Relaxed structures: NbW3SSe7

Hydrostatic pressure was applied to NbW3SSe7. The atoms and the lattice relaxed at each pressure.

NbW3SSe7 (P3m1), at 1.5 GPa, relaxed in r2SCAN+D3(BJ) (VASP):
{"group": "P3m1", "cell": {"a": 3.303, "c": 25.3}, "sites": [["Nb", "1c", "2/3", "1/3", 0.6242], ["S", "1a", 0, 0, 0.1887], ["Se", "1a", 0, 0, 0.0633], ["Se", "1a", 0, 0, 0.5567], ["Se", "1a", 0, 0, 0.6919], ["Se", "1c", "2/3", "1/3", 0.3064], ["Se", "1c", "2/3", "1/3", 0.4375], ["Se", "1c", "2/3", "1/3", 0.811], ["Se", "1c", "2/3", "1/3", 0.9422], ["W", "1a", 0, 0, 0.372], ["W", "1a", 0, 0, 0.8767], ["W", "1c", "2/3", "1/3", 0.1294]]}

NbW3SSe7 (P3m1), at 1.5 GPa, relaxed in rev-vdW-DF2 (Quantum ESPRESSO):
{"group": "P3m1", "cell": {"a": 3.303, "c": 25.341}, "sites": [["Nb", "1c", "2/3", "1/3", 0.6242], ["S", "1a", 0, 0, 0.1893], ["Se", "1a", 0, 0, 0.0628], ["Se", "1a", 0, 0, 0.556], ["Se", "1a", 0, 0, 0.6925], ["Se", "1c", "2/3", "1/3", 0.3056], ["Se", "1c", "2/3", "1/3", 0.4381], ["Se", "1c", "2/3", "1/3", 0.8104], ["Se", "1c", "2/3", "1/3", 0.9429], ["W", "1a", 0, 0, 0.3719], ["W", "1a", 0, 0, 0.8767], ["W", "1c", "2/3", "1/3", 0.1295]]}

NbW3SSe7 (P3m1), at 3 GPa, relaxed in r2SCAN+D3(BJ) (VASP):
{"group": "P3m1", "cell": {"a": 3.288, "c": 24.942}, "sites": [["Nb", "1c", "2/3", "1/3", 0.6243], ["S", "1a", 0, 0, 0.1895], ["Se", "1a", 0, 0, 0.0623], ["Se", "1a", 0, 0, 0.5557], ["Se", "1a", 0, 0, 0.6929], ["Se", "1c", "2/3", "1/3", 0.3053], ["Se", "1c", "2/3", "1/3", 0.4385], ["Se", "1c", "2/3", "1/3", 0.8101], ["Se", "1c", "2/3", "1/3", 0.9433], ["W", "1a", 0, 0, 0.3719], ["W", "1a", 0, 0, 0.8768], ["W", "1c", "2/3", "1/3", 0.1294]]}

NbW3SSe7 (P3m1), at 3 GPa, relaxed in rev-vdW-DF2 (Quantum ESPRESSO):
{"group": "P3m1", "cell": {"a": 3.287, "c": 24.97}, "sites": [["Nb", "1c", "2/3", "1/3", 0.6242], ["S", "1a", 0, 0, 0.1903], ["Se", "1a", 0, 0, 0.0617], ["Se", "1a", 0, 0, 0.555], ["Se", "1a", 0, 0, 0.6936], ["Se", "1c", "2/3", "1/3", 0.3046], ["Se", "1c", "2/3", "1/3", 0.4392], ["Se", "1c", "2/3", "1/3", 0.8094], ["Se", "1c", "2/3", "1/3", 0.9441], ["W", "1a", 0, 0, 0.3719], ["W", "1a", 0, 0, 0.8768], ["W", "1c", "2/3", "1/3", 0.1295]]}

NbW3SSe7 (P3m1), at 4.5 GPa, relaxed in r2SCAN+D3(BJ) (VASP):
{"group": "P3m1", "cell": {"a": 3.274, "c": 24.663}, "sites": [["Nb", "1c", "2/3", "1/3", 0.6243], ["S", "1a", 0, 0, 0.1903], ["Se", "1a", 0, 0, 0.0615], ["Se", "1a", 0, 0, 0.5549], ["Se", "1a", 0, 0, 0.6937], ["Se", "1c", "2/3", "1/3", 0.3045], ["Se", "1c", "2/3", "1/3", 0.4393], ["Se", "1c", "2/3", "1/3", 0.8093], ["Se", "1c", "2/3", "1/3", 0.9442], ["W", "1a", 0, 0, 0.3719], ["W", "1a", 0, 0, 0.8768], ["W", "1c", "2/3", "1/3", 0.1294]]}

NbW3SSe7 (P3m1), at 4.5 GPa, relaxed in rev-vdW-DF2 (Quantum ESPRESSO):
{"group": "P3m1", "cell": {"a": 3.273, "c": 24.687}, "sites": [["Nb", "1c", "2/3", "1/3", 0.6242], ["S", "1a", 0, 0, 0.191], ["Se", "1a", 0, 0, 0.0609], ["Se", "1a", 0, 0, 0.5542], ["Se", "1a", 0, 0, 0.6944], ["Se", "1c", "2/3", "1/3", 0.3037], ["Se", "1c", "2/3", "1/3", 0.44], ["Se", "1c", "2/3", "1/3", 0.8085], ["Se", "1c", "2/3", "1/3", 0.9449], ["W", "1a", 0, 0, 0.3719], ["W", "1a", 0, 0, 0.8768], ["W", "1c", "2/3", "1/3", 0.1295]]}
